Relaxed structures from a DFT study of Cd on Ga's site in Ga2O3 (C2/m)

They can include metastable forms and reference structures, such as a clean host or a free molecule. Learned potentials proposed many of the starting structures, and made any amorphous part.

A periodic cell (CdGa31O48, charge -1), relaxed in r2SCAN:
80
Lattice="7.5168 1.5199 -5.6385 -6.1282 7.5993 -0.0024 4.7396 7.5993 5.6432" pbc="T T T"
O 3.418 6.092 -5.295
Ga 5.269 3.073 -4.597
Ga 5.308 6.091 -4.609
O 7.096 3.249 -4.377
O 0.958 7.4 -4.316
Ga 2.098 6.059 -3.969
Cd 2.111 9.129 -3.927
O 4.94 1.528 -3.452
O 4.95 7.614 -3.456
O 4.872 4.598 -3.429
O 2.594 3.046 -2.208
O 2.586 6.093 -2.187
O 8.689 7.609 -2.213
O 2.576 12.149 -2.215
O 2.784 9.124 -1.95
Ga 5.428 4.56 -1.68
Ga -0.667 6.08 -1.695
Ga 5.381 7.603 -1.671
Ga -0.672 9.126 -1.697
Ga 5.385 10.633 -1.664
O 0.323 4.559 -1.378
O 6.417 6.088 -1.397
O 0.331 7.608 -1.401
O 6.401 9.117 -1.387
O 0.331 10.646 -1.423
O 6.402 12.153 -1.372
Ga 2.251 1.514 -1.078
Ga 8.326 6.074 -1.074
Ga 2.227 4.564 -1.043
Ga 2.233 7.602 -0.988
Ga 8.317 9.119 -1.049
Ga 2.229 10.647 -0.993
O 4.11 4.563 -0.35
O -1.982 6.052 -0.382
O 10.199 9.124 -0.357
O -1.975 9.166 -0.379
O 4.058 13.656 -0.38
O 4.131 7.567 -0.282
O 4.123 10.675 -0.288
O -3.938 7.61 0.167
O 2.051 3.056 0.349
O 8.147 7.598 0.325
O 2.025 12.163 0.348
O 2.043 6.08 0.369
O 2.033 9.12 0.44
O 8.142 10.64 0.352
Ga -2.193 7.604 1.002
Ga -2.202 10.644 1.036
Ga 3.881 15.178 1.041
Ga 3.931 6.081 1.075
Ga 3.915 9.124 1.09
Ga 3.93 12.164 1.06
O -0.305 4.599 1.377
O 5.837 6.072 1.371
O -0.297 7.614 1.357
O 5.826 9.121 1.371
O -0.297 10.654 1.364
O 5.831 12.137 1.408
Ga 0.696 3.076 1.65
Ga 6.817 7.599 1.629
Ga 0.694 6.101 1.659
Ga 0.676 9.134 1.691
Ga 6.826 10.63 1.675
Ga 0.709 12.163 1.661
O 3.572 4.56 2.215
O 3.569 7.596 2.244
O -2.549 9.122 2.185
O 3.555 10.65 2.236
O 3.479 13.648 2.212
O 1.153 12.158 3.431
O 1.231 15.206 3.36
O 1.147 9.127 3.455
Ga 4.052 7.609 4.02
Ga 4.043 10.642 4.008
Ga -2.088 12.171 3.995
O 5.068 9.128 4.227
O -1.072 13.686 4.248
Ga 0.789 10.656 4.601
Ga 0.856 13.7 4.56
O 2.665 10.677 5.261

A periodic cell (CdGa31O48, charge +1), relaxed in r2SCAN:
80
Lattice="7.5168 1.5199 -5.6385 -6.1282 7.5993 -0.0024 4.7396 7.5993 5.6432" pbc="T T T"
O 3.426 6.114 -5.312
Cd 1.733 9.265 -4.852
Ga 5.354 6.11 -4.608
Ga 5.226 3.145 -4.521
O 7.007 3.353 -4.061
Ga 8.258 4.63 -3.929
Ga 2.311 5.988 -3.862
O 1.193 7.51 -3.652
O 4.952 7.625 -3.452
O 4.997 1.537 -3.397
O 4.768 4.67 -3.406
O 1.955 8.458 -2.727
O 2.586 2.998 -2.23
O 8.768 7.647 -2.178
O 2.648 5.927 -2.088
O 2.637 12.214 -2.148
Ga 5.402 4.589 -1.68
Ga 5.439 7.613 -1.696
Ga 5.445 10.654 -1.692
Ga -0.657 6.01 -1.637
Ga -0.547 9.102 -1.648
O 0.317 4.476 -1.388
O 6.438 6.095 -1.369
O 6.433 9.134 -1.354
O 0.342 10.696 -1.361
O 6.438 12.164 -1.362
Ga 2.36 1.475 -1.137
O 0.237 7.515 -1.145
Ga 2.206 4.448 -0.989
Ga 8.358 6.153 -1.038
Ga 2.154 7.46 -1.035
Ga 8.341 9.161 -1.043
Ga 2.152 10.851 -0.887
O -1.973 6.002 -0.354
O 4.047 7.649 -0.439
O -1.92 9.183 -0.37
O 4.06 10.646 -0.415
O 4.12 4.531 -0.314
O 10.286 9.107 -0.298
O 4.144 13.745 -0.265
O -3.844 7.602 0.126
O 2.017 9.166 0.214
O 8.143 7.633 0.341
O 2.052 3.001 0.373
O 2.039 6.038 0.39
O 8.159 10.63 0.36
O 2.058 12.26 0.417
Ga 3.9 6.04 1.022
Ga -2.155 7.61 1.027
Ga 3.912 9.138 0.954
Ga -2.166 10.623 1.05
Ga 3.978 12.203 1.096
Ga 3.796 15.22 1.127
O 5.788 9.135 1.349
O -0.272 4.625 1.423
O 5.783 6.099 1.366
O -0.254 10.653 1.394
O 5.88 12.192 1.388
O -0.277 7.647 1.484
Ga 6.773 7.617 1.602
Ga 0.716 6.129 1.697
Ga 0.755 9.147 1.654
Ga 6.804 10.631 1.657
Ga 0.669 12.202 1.676
O 3.5 7.615 2.11
O 3.601 4.555 2.244
O -2.577 9.114 2.194
O 3.576 10.634 2.174
O 3.578 13.692 2.244
O 1.251 15.179 3.305
O 1.247 9.141 3.435
O 1.173 12.179 3.424
Ga 3.953 7.587 3.857
Ga 4.027 10.579 3.976
Ga -2.062 12.181 4.02
O 5.039 9.049 4.278
O -1.103 13.74 4.367
Ga 0.916 13.702 4.537
Ga 0.826 10.669 4.586
O 2.681 10.661 5.278

A periodic cell (CdGa31O48, charge +1, atomic moments summing to 1.7 μB), relaxed in r2SCAN:
80
Lattice="7.5168 1.5199 -5.6385 -6.1282 7.5993 -0.0024 4.7396 7.5993 5.6432" pbc="T T T"
O 3.437 6.089 -5.293
Ga 5.205 3.057 -4.628
Ga 5.332 6.09 -4.609
O 7.136 3.228 -4.451
O 1.001 7.407 -4.432
Ga 2.155 5.997 -3.972
Cd 2.185 9.116 -3.904
O 5.013 1.519 -3.466
O 4.941 7.606 -3.461
O 4.933 4.564 -3.44
O 2.573 3.022 -2.21
O 2.593 6.088 -2.204
O 8.681 7.615 -2.205
O 2.572 12.142 -2.22
O 2.761 9.119 -1.954
Ga 5.433 4.553 -1.665
Ga -0.647 6.076 -1.679
Ga 5.373 7.598 -1.675
Ga -0.659 9.122 -1.687
Ga 5.375 10.635 -1.672
Ga 5.389 13.668 -1.654
O 0.365 7.605 -1.483
O 0.354 10.643 -1.482
O 0.328 4.548 -1.38
O 6.405 6.086 -1.387
O 6.375 9.116 -1.375
O 6.391 12.158 -1.38
Ga 2.276 1.507 -1.066
Ga 2.23 4.554 -1.052
Ga 8.303 6.074 -1.081
Ga 8.273 9.125 -1.06
Ga 2.241 7.592 -0.973
Ga 2.229 10.645 -0.978
O 4.104 4.553 -0.358
O -1.97 6.044 -0.383
O -1.965 9.158 -0.384
O 4.035 13.67 -0.378
O 4.126 7.561 -0.278
O 10.169 9.122 -0.344
O 4.117 10.677 -0.287
O -3.941 7.602 0.179
O 2.065 3.041 0.342
O 8.111 7.602 0.33
O 2.024 12.159 0.349
O 2.039 6.08 0.357
O 2.036 9.117 0.441
O 8.109 10.635 0.359
Ga -2.173 7.599 1.011
Ga -2.187 10.641 1.033
Ga 3.93 12.155 1.047
Ga 3.815 15.185 1.006
Ga 3.923 6.075 1.062
Ga 3.898 9.119 1.087
O -0.285 7.618 1.335
O -0.291 10.651 1.349
O -0.286 4.597 1.379
O 5.809 6.056 1.42
O 5.786 9.105 1.431
O 5.829 12.137 1.403
Ga 6.784 7.585 1.631
Ga 0.765 3.123 1.651
Ga 0.705 6.112 1.663
Ga 0.682 9.137 1.696
Ga 6.79 10.609 1.677
Ga 0.706 12.157 1.66
O 3.553 4.562 2.211
O -2.564 9.117 2.176
O 3.554 10.647 2.241
O 3.553 13.677 2.202
O 3.571 7.588 2.258
O 1.149 12.172 3.435
O 1.192 15.202 3.367
O 1.143 9.129 3.462
Ga 3.995 7.6 4.024
Ga 4.013 10.663 4.005
O 5.006 9.123 4.422
O -1.127 13.678 4.412
Ga 0.773 10.659 4.591
Ga 0.877 13.698 4.57
O 2.653 10.657 5.271

A periodic cell (CdGa31O48, atomic moments summing to 0.9 μB), relaxed in r2SCAN:
80
Lattice="7.5168 1.5199 -5.6385 -6.1282 7.5993 -0.0024 4.7396 7.5993 5.6432" pbc="T T T"
O 3.423 6.088 -5.298
Ga 5.245 3.066 -4.611
Ga 5.313 6.088 -4.609
O 7.108 3.23 -4.393
O 0.973 7.407 -4.373
Ga 2.113 6.033 -3.977
Cd 2.13 9.121 -3.912
O 4.963 1.52 -3.459
O 4.946 7.611 -3.459
O 4.891 4.584 -3.435
O 2.588 3.04 -2.216
O 2.582 6.094 -2.2
O 8.685 7.606 -2.213
O 2.568 12.144 -2.219
O 2.783 9.122 -1.955
Ga 5.427 4.555 -1.676
Ga -0.663 6.076 -1.689
Ga 5.383 7.598 -1.674
Ga -0.676 9.122 -1.692
Ga 5.386 10.633 -1.669
O 0.323 4.554 -1.382
O 6.41 6.083 -1.391
O 0.345 7.607 -1.446
O 6.394 9.114 -1.386
O 0.337 10.64 -1.447
O 6.403 12.151 -1.377
Ga 2.253 1.518 -1.075
Ga 2.227 4.559 -1.051
Ga 8.316 6.073 -1.077
Ga 8.305 9.117 -1.056
Ga 2.229 7.587 -0.978
Ga 2.221 10.656 -0.984
O 4.104 4.559 -0.356
O -1.983 6.051 -0.384
O 10.192 9.119 -0.354
O -1.979 9.157 -0.382
O 4.053 13.656 -0.381
O 4.122 7.57 -0.29
O 4.115 10.667 -0.297
O -3.945 7.605 0.177
O 2.051 3.046 0.344
O 8.13 7.597 0.326
O 8.131 10.635 0.347
O 2.023 12.166 0.349
O 2.04 6.073 0.363
O 2.031 9.118 0.423
Ga -2.185 7.6 1.004
Ga -2.2 10.641 1.035
Ga 3.848 15.177 1.023
Ga 3.925 6.075 1.069
Ga 3.91 9.121 1.086
Ga 3.924 12.16 1.054
O -0.29 7.61 1.336
O -0.303 4.593 1.373
O 5.823 6.067 1.389
O 5.813 9.116 1.387
O -0.295 10.651 1.351
O 5.824 12.135 1.398
Ga 0.713 3.088 1.646
Ga 6.803 7.594 1.631
Ga 0.695 6.098 1.658
Ga 0.676 9.131 1.686
Ga 6.813 10.624 1.667
Ga 0.704 12.161 1.66
O 3.562 4.557 2.21
O 3.568 7.591 2.243
O -2.553 9.116 2.181
O 3.552 10.647 2.231
O 3.505 13.661 2.208
O 1.149 9.122 3.449
O 1.155 12.155 3.43
O 1.216 15.203 3.37
Ga 4.035 7.603 4.016
Ga 4.036 10.644 3.999
Ga -2.099 12.158 3.985
O 5.052 9.123 4.278
O -1.087 13.678 4.293
Ga 0.789 10.65 4.593
Ga 0.861 13.688 4.562
O 2.668 10.664 5.265

A periodic cell (CdGa31O48, charge -1), relaxed in r2SCAN:
80
Lattice="7.5168 1.5199 -5.6385 -6.1282 7.5993 -0.0024 4.7396 7.5993 5.6432" pbc="T T T"
O 3.403 6.042 -5.299
Ga 5.317 3.02 -4.602
Ga 5.317 6.043 -4.594
O 7.221 3.051 -4.257
O 1.085 7.584 -4.259
Ga 8.242 4.556 -3.967
Ga 2.103 6.076 -3.978
Ga 2.076 9.116 -3.998
O 4.963 1.507 -3.447
O 4.948 4.507 -3.436
O 4.787 7.336 -3.313
O 2.535 3.047 -2.229
O 2.502 6.072 -2.194
O 8.742 7.578 -2.166
O 2.563 9.108 -2.221
O 2.54 12.171 -2.187
Ga 5.443 4.551 -1.673
Ga -0.71 6.067 -1.666
Ga -0.71 9.136 -1.669
Ga 5.422 7.557 -1.64
Ga 5.425 10.671 -1.648
O 0.293 4.551 -1.382
O 0.268 7.603 -1.361
O 6.412 9.115 -1.449
O 0.322 10.638 -1.383
O 6.443 6.06 -1.326
O 6.439 12.171 -1.348
Ga 2.204 1.522 -1.05
Ga 2.2 4.552 -1.054
Ga 8.335 9.12 -1.063
Ga 2.225 10.636 -1.061
Ga 8.339 6.072 -1.023
Ga 2.189 7.597 -1.046
O 4.108 4.587 -0.369
O -2.06 5.903 -0.425
O 10.233 9.111 -0.351
O -2.062 9.291 -0.434
O 4.102 13.667 -0.35
O 4.09 7.609 -0.338
O 4.102 10.646 -0.334
O -4.26 7.598 0.228
O 2.01 3.075 0.329
O 2.068 6.064 0.336
O 8.169 7.604 0.35
O 2.07 9.146 0.329
O 8.156 10.614 0.347
O 2.041 12.157 0.364
Ga 3.939 6.099 1.031
Ga 3.936 9.126 1.043
Ga -2.207 10.669 1.023
Ga 3.93 15.191 1.04
Cd -2.195 7.597 1.148
Ga 3.923 12.159 1.053
O 5.843 9.113 1.343
O -0.28 4.564 1.41
O 5.842 6.094 1.377
O -0.065 7.597 1.426
O -0.286 10.628 1.381
O 5.825 12.16 1.375
Ga 0.793 6.043 1.689
Ga 6.851 7.605 1.668
Ga 0.789 9.152 1.681
Ga 6.822 10.643 1.65
Ga 0.693 12.161 1.656
O 3.565 4.602 2.187
O 3.556 7.612 2.201
O 3.556 10.639 2.207
O 3.561 13.68 2.198
O -2.733 9.378 2.317
O 1.154 12.146 3.421
O 1.211 15.197 3.422
O 1.219 9.142 3.465
Ga 4.047 7.593 3.975
Ga 4.028 10.641 3.983
Ga -2.097 12.147 3.958
O 5.032 9.125 4.216
O -1.098 13.663 4.226
Ga 0.819 10.648 4.607
Ga 0.816 13.673 4.595
O 2.71 10.608 5.301

A periodic cell (CdGa31O48, charge +1, atomic moments summing to 1.8 μB), relaxed in r2SCAN:
80
Lattice="7.5168 1.5199 -5.6385 -6.1282 7.5993 -0.0024 4.7396 7.5993 5.6432" pbc="T T T"
O 3.412 6.063 -5.302
Ga 5.303 3.015 -4.603
Ga 5.31 6.006 -4.609
O 7.209 3.049 -4.262
O 1.078 7.587 -4.257
Ga 8.22 4.56 -3.982
Ga 2.09 6.075 -3.992
Ga 2.038 9.117 -3.956
O 4.943 1.507 -3.443
O 4.928 4.519 -3.433
O 4.811 7.403 -3.342
O 2.553 3.057 -2.221
O 2.549 6.091 -2.209
O 8.736 7.581 -2.174
O 2.574 9.112 -2.206
O 2.581 12.155 -2.211
Ga 5.44 4.544 -1.671
Ga -0.685 6.067 -1.687
Ga -0.689 9.127 -1.687
Ga 5.438 7.562 -1.608
Ga 5.437 10.659 -1.613
O 6.425 9.112 -1.48
O 0.304 4.554 -1.368
O 6.447 6.054 -1.362
O 0.318 10.634 -1.384
O 6.433 12.171 -1.368
O 0.277 7.598 -1.349
Ga 2.19 1.543 -1.075
Ga 2.211 4.568 -1.048
Ga 8.345 6.069 -1.025
Ga 2.2 7.605 -1.036
Ga 8.341 9.114 -1.048
Ga 2.221 10.637 -1.049
O 4.104 4.589 -0.366
O -2.054 5.942 -0.411
O -2.055 9.262 -0.415
O 4.093 7.607 -0.337
O 10.226 9.112 -0.345
O 4.1 10.636 -0.335
O 4.097 13.666 -0.345
O 2.023 3.059 0.338
O 2.057 6.074 0.34
O -4.21 7.599 0.294
O 8.161 7.6 0.348
O 2.058 9.135 0.341
O 8.152 10.624 0.342
O 2.038 12.15 0.35
Ga 3.941 6.104 1.044
Ga -2.204 10.707 1.017
Ga 3.918 15.191 1.037
Cd -2.184 7.595 1.06
Ga 3.937 9.126 1.057
Ga 3.918 12.156 1.054
O 5.847 9.114 1.349
O -0.3 4.57 1.4
O 5.841 6.092 1.385
O -0.12 7.597 1.402
O -0.299 10.631 1.382
O 5.825 12.159 1.376
Ga 6.825 10.643 1.65
Ga 0.699 12.163 1.647
Ga 0.788 6.032 1.693
Ga 6.852 7.604 1.677
Ga 0.781 9.165 1.687
O 3.557 4.592 2.2
O 3.548 7.609 2.204
O 3.556 10.639 2.211
O 3.548 13.678 2.2
O -2.7 9.301 2.288
O 1.169 12.141 3.421
O 1.198 15.2 3.448
O 1.212 9.127 3.458
Ga 4.025 7.599 3.974
Ga 4.037 10.638 3.98
Ga -2.102 12.159 3.973
O 5.034 9.116 4.247
O -1.101 13.679 4.253
Ga 0.817 10.634 4.602
Ga 0.799 13.654 4.562
O 2.709 10.615 5.293

A periodic cell (CdGa31O48, atomic moments summing to 0.9 μB), relaxed in r2SCAN:
80
Lattice="7.5168 1.5199 -5.6385 -6.1282 7.5993 -0.0024 4.7396 7.5993 5.6432" pbc="T T T"
O 3.414 6.055 -5.294
Ga 5.314 3.019 -4.603
Ga 5.323 6.021 -4.603
O 7.213 3.053 -4.256
O 1.077 7.581 -4.257
Ga 8.229 4.561 -3.976
Ga 2.093 6.074 -3.985
Ga 2.062 9.114 -3.996
O 4.953 1.508 -3.444
O 4.941 4.521 -3.433
O 4.811 7.397 -3.34
O 2.552 3.038 -2.213
O 2.544 6.078 -2.207
O 8.755 7.574 -2.168
O 2.568 9.107 -2.225
O 2.572 12.161 -2.203
Ga 5.45 4.545 -1.672
Ga -0.689 6.066 -1.68
Ga -0.69 9.127 -1.68
Ga 5.441 7.566 -1.625
Ga 5.445 10.658 -1.629
O 6.433 9.111 -1.463
O 0.303 4.551 -1.378
O 6.449 6.059 -1.355
O 0.279 7.597 -1.359
O 0.324 10.632 -1.383
O 6.44 12.17 -1.361
Ga 2.214 4.557 -1.051
Ga 8.351 9.118 -1.061
Ga 2.232 10.632 -1.062
Ga 2.179 1.515 -1.049
Ga 8.347 6.068 -1.026
Ga 2.202 7.599 -1.045
O 4.117 4.575 -0.368
O -2.05 5.93 -0.412
O -2.052 9.262 -0.415
O 4.103 7.605 -0.344
O 10.235 9.113 -0.345
O 4.112 10.642 -0.342
O 4.103 13.662 -0.345
O -4.259 7.595 0.237
O 2.024 3.06 0.339
O 2.077 6.059 0.329
O 8.168 7.601 0.347
O 2.08 9.144 0.324
O 8.161 10.622 0.347
O 2.042 12.152 0.353
Ga 3.946 6.097 1.034
Ga 3.942 9.124 1.046
Ga -2.196 10.688 1.02
Ga 3.925 12.156 1.048
Ga 3.924 15.19 1.038
Cd -2.172 7.594 1.073
O 5.85 9.112 1.342
O -0.284 4.574 1.404
O 5.847 6.088 1.375
O -0.059 7.598 1.422
O -0.283 10.625 1.388
O 5.831 12.152 1.38
Ga 0.807 6.046 1.69
Ga 6.856 7.601 1.673
Ga 0.806 9.152 1.682
Ga 6.834 10.637 1.658
Ga 0.705 12.16 1.656
O 3.561 4.587 2.191
O 3.556 7.607 2.197
O 3.555 10.641 2.202
O 3.555 13.675 2.199
O -2.696 9.311 2.295
O 1.168 12.153 3.43
O 1.211 15.196 3.433
O 1.23 9.143 3.466
Ga 4.037 7.594 3.973
Ga 4.03 10.643 3.974
Ga -2.103 12.15 3.964
O 5.023 9.125 4.217
O -1.106 13.664 4.225
Ga 0.823 10.645 4.607
Ga 0.793 13.674 4.591
O 2.715 10.62 5.298

A periodic cell (CdGa63O96, charge -1), relaxed in r2SCAN:
160
Lattice="0 -12.1589 0 10.8679 0 5.6456 -2.7772 -6.0795 11.2817" pbc="T T T"
O -0.306 -10.62 1.398
O -0.295 -7.597 1.389
O -0.295 -4.56 1.388
O -0.307 -1.534 1.396
Ga 0.682 -12.157 1.646
Ga 0.723 -9.115 1.672
Ga 0.708 -6.078 1.663
Ga 0.722 -3.04 1.671
O 3.575 -7.563 2.201
O 3.574 -4.599 2.203
O 3.406 -10.386 2.33
O 3.409 -1.776 2.332
O 1.175 -12.16 3.426
O 1.173 -6.08 3.44
O 1.132 -9.103 3.458
O 1.129 -3.055 3.457
Ga 4.045 -10.603 4.006
Ga 4.045 -7.603 3.968
Ga 4.05 -4.566 3.971
Ga 4.044 -1.561 4.009
O 5.032 -12.161 4.214
O 5.066 -9.098 4.317
O 5.047 -6.085 4.277
O 5.064 -3.067 4.322
Ga 0.825 -13.679 4.59
Ga 6.954 -12.161 4.593
Ga 0.827 -10.64 4.587
Ga 6.963 -9.106 4.619
Ga 0.812 -7.593 4.602
Ga 6.95 -6.083 4.607
Ga 0.815 -4.565 4.601
Ga 6.961 -3.057 4.62
O 2.706 -13.677 5.317
O 8.848 -12.16 5.303
O 2.704 -10.642 5.314
O 8.843 -9.11 5.308
O 2.709 -7.602 5.281
O 8.834 -6.083 5.3
O 2.71 -4.556 5.281
O 8.841 -3.054 5.307
O 0.647 -12.16 5.994
O 6.777 -10.646 6.005
O 0.647 -9.118 6.001
O 6.786 -7.595 6.011
O 0.653 -6.078 5.993
O 6.785 -4.569 6.012
O 0.647 -3.038 6.001
O 6.778 -1.515 6.006
Ga 2.53 -12.159 6.7
Ga 8.666 -10.64 6.696
Ga 2.533 -9.121 6.692
Ga 8.674 -7.6 6.701
Ga 2.544 -6.078 6.683
Ga 8.673 -4.565 6.7
Ga 2.533 -3.038 6.693
Ga 8.666 -1.524 6.695
O -1.694 -13.668 7.003
O 4.448 -12.156 7.009
O -1.693 -10.642 7.003
O 4.445 -9.119 7.031
O -1.678 -7.593 7.004
O 4.449 -6.076 7.017
O -1.678 -4.56 7.004
O 4.445 -3.033 7.034
Ga -0.697 -15.187 7.294
Ga 5.445 -13.673 7.31
Ga -0.691 -12.155 7.299
Ga 5.445 -10.637 7.31
Ga -0.697 -9.123 7.295
Ga 5.442 -7.595 7.306
Ga -0.676 -6.076 7.307
Ga 5.442 -4.555 7.308
O 2.19 -7.599 7.837
O 2.189 -4.559 7.838
O 2.174 -13.679 7.859
O 8.305 -12.161 7.855
O 2.174 -10.639 7.859
O 8.294 -9.12 7.856
O 8.304 -6.082 7.855
O 8.296 -3.044 7.856
O -0.251 -15.179 9.06
O 5.933 -13.672 9.078
O -0.223 -12.158 9.07
O 5.931 -10.643 9.077
O -0.25 -9.139 9.06
O 5.918 -7.592 9.077
O -0.179 -6.079 9.063
O 5.92 -4.565 9.078
Ga 2.657 -13.681 9.63
Ga 8.782 -12.162 9.626
Ga 2.656 -10.637 9.629
Ga 8.794 -9.127 9.62
Ga 2.643 -7.617 9.621
Ga 8.772 -6.083 9.626
Ga 2.644 -4.542 9.622
Ga 8.796 -3.04 9.62
O 3.673 -15.19 9.9
O 9.78 -13.676 9.918
O 3.659 -12.159 9.901
O 9.78 -10.648 9.917
O 3.671 -9.128 9.901
O 9.77 -7.598 9.919
O 3.627 -6.08 9.915
O 9.77 -4.569 9.919
Ga -0.577 -16.715 10.234
Ga 5.574 -15.195 10.23
Ga -0.585 -13.675 10.234
Ga 5.561 -12.159 10.239
Ga -0.588 -10.641 10.234
Ga 5.573 -9.121 10.229
Ga -0.576 -7.603 10.234
Ga 5.543 -6.079 10.245
O 1.291 -16.548 10.861
O 7.461 -15.188 10.924
O 1.317 -13.652 10.924
O 7.444 -12.158 10.928
O 1.317 -10.666 10.925
O 7.461 -9.131 10.925
O 1.291 -7.771 10.86
O 7.443 -6.081 10.93
O -0.904 -6.08 11.519
O -0.769 -15.16 11.616
O 5.391 -13.677 11.634
O -0.754 -12.158 11.625
O 5.392 -10.641 11.633
O -0.77 -9.158 11.617
O 5.429 -7.627 11.62
O 5.429 -4.533 11.619
Ga 1.145 -15.173 12.321
Ga 7.272 -13.676 12.325
Ga 1.154 -12.159 12.312
Ga 7.272 -10.642 12.325
Ga 1.145 -9.148 12.322
Ga 7.292 -7.601 12.322
Ga 7.292 -4.559 12.323
Cd 1.161 -6.082 12.445
O 3.078 -15.206 12.682
O 3.074 -12.158 12.656
O 3.077 -9.114 12.686
O 3.29 -6.08 12.712
Ga 4.148 -16.686 12.979
Ga 4.062 -13.677 12.952
Ga 4.065 -10.64 12.952
Ga 4.147 -7.634 12.979
O 6.908 -15.196 13.479
O 6.902 -12.159 13.481
O 6.906 -9.123 13.478
O 6.915 -6.081 13.483
O 4.548 -13.674 14.726
O 4.545 -10.649 14.728
O 4.582 -16.694 14.764
O 4.582 -7.628 14.765
Ga 7.379 -15.194 15.257
Ga 7.37 -12.163 15.256
Ga 7.377 -9.13 15.256
Ga 7.397 -6.084 15.264
O 8.374 -16.707 15.513
O 8.369 -13.673 15.539
O 8.367 -10.65 15.538
O 8.374 -7.618 15.513

A periodic cell (CdGa63O96, charge +1, atomic moments summing to 1.8 μB), relaxed in r2SCAN:
160
Lattice="0 -12.1589 0 10.8679 0 5.6456 -2.7772 -6.0795 11.2817" pbc="T T T"
O -0.305 -10.625 1.381
O -0.294 -7.594 1.383
O -0.294 -4.56 1.381
O -0.307 -1.53 1.381
Ga 0.65 -12.157 1.687
Ga 0.704 -9.112 1.655
Ga 0.707 -6.077 1.664
Ga 0.704 -3.041 1.654
O 3.566 -7.58 2.209
O 3.563 -4.581 2.211
O 3.437 -10.462 2.295
O 3.431 -1.701 2.296
O 1.194 -12.159 3.436
O 1.188 -9.123 3.431
O 1.188 -6.08 3.437
O 1.184 -3.034 3.432
Ga 4.051 -10.617 4.039
Ga 4.049 -7.597 3.981
Ga 4.051 -4.571 3.983
Ga 4.049 -1.55 4.039
O 5.037 -12.163 4.177
O 5.056 -9.108 4.284
O 5.049 -6.084 4.272
O 5.055 -3.057 4.285
Ga 0.819 -13.675 4.602
Ga 6.955 -12.159 4.604
Ga 0.82 -10.643 4.599
Ga 6.96 -9.105 4.617
Ga 0.827 -7.597 4.595
Ga 6.956 -6.081 4.601
Ga 0.829 -4.563 4.595
Ga 6.958 -3.055 4.618
O 2.704 -13.674 5.31
O 8.837 -12.159 5.304
O 2.703 -10.644 5.308
O 8.837 -9.115 5.307
O 2.713 -7.602 5.284
O 8.835 -6.081 5.3
O 2.713 -4.554 5.285
O 8.835 -3.045 5.306
O 0.647 -12.16 5.996
O 6.767 -10.645 5.998
O 0.654 -9.121 5.986
O 6.782 -7.596 6.002
O 0.662 -6.078 5.991
O 6.782 -4.563 6.003
O 0.654 -3.037 5.987
O 6.767 -1.513 5.999
Ga 2.526 -12.159 6.707
Ga 8.653 -10.635 6.698
Ga 2.535 -9.118 6.692
Ga 8.667 -7.596 6.701
Ga 2.545 -6.077 6.678
Ga 8.667 -4.564 6.7
Ga 2.536 -3.039 6.691
Ga 8.652 -1.522 6.698
O -1.688 -13.674 7.008
O 4.445 -12.154 6.994
O -1.689 -10.638 7.008
O 4.443 -9.116 7.023
O -1.669 -7.591 7.02
O 4.445 -6.075 7.025
O -1.669 -4.562 7.018
O 4.444 -3.034 7.024
Ga -0.689 -15.189 7.283
Ga 5.441 -13.671 7.314
Ga -0.693 -12.155 7.3
Ga 5.441 -10.635 7.314
Ga -0.688 -9.123 7.282
Ga 5.445 -7.594 7.305
Ga -0.663 -6.076 7.305
Ga 5.446 -4.554 7.306
O 2.174 -7.596 7.838
O 2.173 -4.56 7.838
O 2.172 -13.681 7.856
O 8.305 -12.158 7.854
O 2.17 -10.635 7.856
O 8.294 -9.117 7.854
O 8.305 -6.08 7.857
O 8.295 -3.042 7.855
O -0.224 -15.18 9.06
O 5.926 -13.673 9.081
O -0.213 -12.157 9.072
O 5.925 -10.642 9.081
O -0.225 -9.137 9.059
O 5.91 -7.596 9.081
O -0.198 -6.078 9.086
O 5.912 -4.561 9.081
Ga 2.662 -13.676 9.622
Ga 8.776 -12.162 9.628
Ga 2.662 -10.643 9.622
Ga 8.788 -9.126 9.621
Ga 2.676 -7.612 9.596
Ga 8.793 -6.083 9.624
Ga 2.676 -4.545 9.596
Ga 8.789 -3.041 9.621
O 3.664 -15.191 9.913
O 9.785 -13.677 9.909
O 3.658 -12.159 9.905
O 9.786 -10.646 9.905
O 3.662 -9.127 9.915
O 9.789 -7.607 9.912
O 3.63 -6.079 9.94
O 9.79 -4.559 9.912
Ga -0.6 -16.693 10.203
Ga 5.576 -15.192 10.234
Ga -0.587 -13.667 10.23
Ga 5.564 -12.159 10.243
Ga -0.587 -10.649 10.23
Ga 5.575 -9.123 10.234
Ga -0.599 -7.625 10.2
Ga 5.565 -6.079 10.239
O 1.297 -16.584 10.866
O 7.458 -15.195 10.931
O 1.318 -13.66 10.923
O 7.445 -12.158 10.935
O 1.318 -10.655 10.925
O 7.458 -9.123 10.931
O 1.297 -7.73 10.866
O 7.457 -6.08 10.929
O -0.751 -15.183 11.619
O 5.388 -13.68 11.638
O -0.743 -12.158 11.63
O 5.388 -10.636 11.638
O -0.752 -9.133 11.619
O 5.416 -7.611 11.628
O -0.856 -6.079 11.579
O 5.417 -4.547 11.627
Ga 1.152 -15.136 12.303
Ga 7.27 -13.677 12.332
Ga 1.15 -12.159 12.321
Ga 7.271 -10.639 12.332
Ga 1.151 -9.182 12.305
Ga 7.298 -7.599 12.323
Cd 1.174 -6.08 12.344
Ga 7.298 -4.56 12.324
O 3.062 -15.208 12.675
O 3.059 -12.157 12.658
O 3.06 -9.108 12.681
O 3.231 -6.079 12.705
Ga 4.144 -16.674 12.978
Ga 4.059 -13.672 12.951
Ga 4.061 -10.641 12.951
Ga 4.145 -7.643 12.98
O 6.91 -15.203 13.484
O 6.908 -12.158 13.488
O 6.909 -9.114 13.484
O 6.91 -6.08 13.48
O 4.54 -13.678 14.723
O 4.539 -10.641 14.723
O 4.566 -16.704 14.755
O 4.568 -7.615 14.756
Ga 7.371 -15.194 15.261
Ga 7.376 -12.162 15.262
Ga 7.37 -9.129 15.26
Ga 7.369 -6.081 15.256
O 8.371 -16.718 15.534
O 8.377 -13.679 15.545
O 8.377 -10.642 15.545
O 8.371 -7.604 15.536
